Crystal record: Ta2PbS6 (C2/m)

Ta2PbS6 was built from Ta2PdS6 (C2/m) by replacing Pd by Pb.

How was it computed?
Structure relaxed by PBE+D3(BJ) in the program VASP.

Computing times, on virtual CPUs of a shared server
Method | k-points | One run
PBE+D3(BJ) (VASP) | 9×9×9 | 2.9 min on 8 CPUs
One run is the wall time to compute the 9-atom cell from scratch, at fixed geometry with those k-points, plus any analysis of its bands, orbitals and charges, which differs between methods.

The cell's proportions changed by 28% as it relaxed. The density of states is a broadened average over interpolated bands, and can be 20% or more from the value at the Fermi level itself. The formation energy's elemental references include the S8 molecule.

Where are the atoms?
The crystal is monoclinic (C2/m). Its primitive cell in POSCAR format:
Ta2PbS6
1.0
0 -3.2234 0
-5.474 1.6117 -0.588
-2.1912 1.6117 -10.3518
S Pb Ta
6 1 2
Direct
0.6512 0.7595 0.5429
0.0398 0.7911 0.2886
0.9602 0.2089 0.7114
0.3488 0.2405 0.4571
0.7349 0.6182 0.8515
0.2651 0.3818 0.1485
0 0 0
0.2869 0.8837 0.6902
0.7131 0.1163 0.3098

What does the calculation predict?
Method | Formation energy (eV/atom) | Volume per atom (Å³) | Density of states at E_F (states/eV per atom)
PBE+D3(BJ) | −0.868 | 19.83 | 0.24

It has no band gap in PBE+D3(BJ), and the states at the Fermi level are mainly S p.